Relaxed structures: CuCNS

In CuCNS, every Cu atom was replaced by Li, Ag or Au. Each began in the structure of CuCNS, and the atoms and the lattice relaxed within its symmetry.

CuCNS (P63mc), relaxed in PBE (CP2K):
{"group": "P6_3mc", "cell": {"a": 3.862, "c": 10.983}, "sites": [["C", "2b", "1/3", "2/3", 0.2804], ["Cu", "2b", "1/3", "2/3", 0.9998], ["N", "2b", "1/3", "2/3", 0.173], ["S", "2b", "1/3", "2/3", 0.433]]}

LiCNS (P63mc), relaxed in LDA (GPAW):
{"group": "P6_3mc", "cell": {"a": 4.05, "c": 10.705}, "sites": [["C", "2b", "1/3", "2/3", 0.2819], ["Li", "2b", "1/3", "2/3", 0.9958], ["N", "2b", "1/3", "2/3", 0.1729], ["S", "2b", "1/3", "2/3", 0.4356]]}

LiCNS (P63mc), relaxed in r2SCAN (VASP):
{"group": "P6_3mc", "cell": {"a": 4.135, "c": 10.879}, "sites": [["C", "2b", "1/3", "2/3", 0.2817], ["Li", "2b", "1/3", "2/3", 0.9974], ["N", "2b", "1/3", "2/3", 0.1742], ["S", "2b", "1/3", "2/3", 0.4329]]}

LiCNS (P63mc), relaxed in PBE (CP2K):
{"group": "P6_3mc", "cell": {"a": 4.254, "c": 10.912}, "sites": [["C", "2b", "1/3", "2/3", 0.2824], ["Li", "2b", "1/3", "2/3", 0.9944], ["N", "2b", "1/3", "2/3", 0.1742], ["S", "2b", "1/3", "2/3", 0.4352]]}

AgCNS (P63mc), relaxed in PBEsol (VASP):
{"group": "P6_3mc", "cell": {"a": 4.166, "c": 11.508}, "sites": [["Ag", "2b", "1/3", "2/3", 0.9955], ["C", "2b", "1/3", "2/3", 0.283], ["N", "2b", "1/3", "2/3", 0.181], ["S", "2b", "1/3", "2/3", 0.4267]]}

AgCNS (P63mc), relaxed in LDA (GPAW):
{"group": "P6_3mc", "cell": {"a": 4.059, "c": 11.44}, "sites": [["Ag", "2b", "1/3", "2/3", 0.9977], ["C", "2b", "1/3", "2/3", 0.2821], ["N", "2b", "1/3", "2/3", 0.1802], ["S", "2b", "1/3", "2/3", 0.4262]]}

AgCNS (P63mc), relaxed in r2SCAN (VASP):
{"group": "P6_3mc", "cell": {"a": 4.235, "c": 11.614}, "sites": [["Ag", "2b", "1/3", "2/3", 0.9945], ["C", "2b", "1/3", "2/3", 0.2834], ["N", "2b", "1/3", "2/3", 0.1828], ["S", "2b", "1/3", "2/3", 0.4254]]}

AgCNS (P63mc), relaxed in PBE (CP2K):
{"group": "P6_3mc", "cell": {"a": 4.336, "c": 11.636}, "sites": [["Ag", "2b", "1/3", "2/3", 0.9921], ["C", "2b", "1/3", "2/3", 0.2839], ["N", "2b", "1/3", "2/3", 0.1826], ["S", "2b", "1/3", "2/3", 0.4276]]}

AuCNS (P63mc), unstable to distortion according to a learned potential, relaxed in LDA (GPAW):
{"group": "P6_3mc", "cell": {"a": 4.002, "c": 11.54}, "sites": [["Au", "2b", "1/3", "2/3", 0.0017], ["C", "2b", "1/3", "2/3", 0.2809], ["N", "2b", "1/3", "2/3", 0.1798], ["S", "2b", "1/3", "2/3", 0.4238]]}

AuCNS (P63mc), unstable to distortion according to a learned potential, relaxed in r2SCAN (VASP):
{"group": "P6_3mc", "cell": {"a": 4.063, "c": 11.79}, "sites": [["Au", "2b", "1/3", "2/3", 0.0055], ["C", "2b", "1/3", "2/3", 0.2801], ["N", "2b", "1/3", "2/3", 0.1809], ["S", "2b", "1/3", "2/3", 0.4197]]}

AuCNS (P63mc), unstable to distortion according to a learned potential, relaxed in PBE (CP2K):
{"group": "P6_3mc", "cell": {"a": 4.179, "c": 11.693}, "sites": [["Au", "2b", "1/3", "2/3", 0.9998], ["C", "2b", "1/3", "2/3", 0.2814], ["N", "2b", "1/3", "2/3", 0.1805], ["S", "2b", "1/3", "2/3", 0.4244]]}
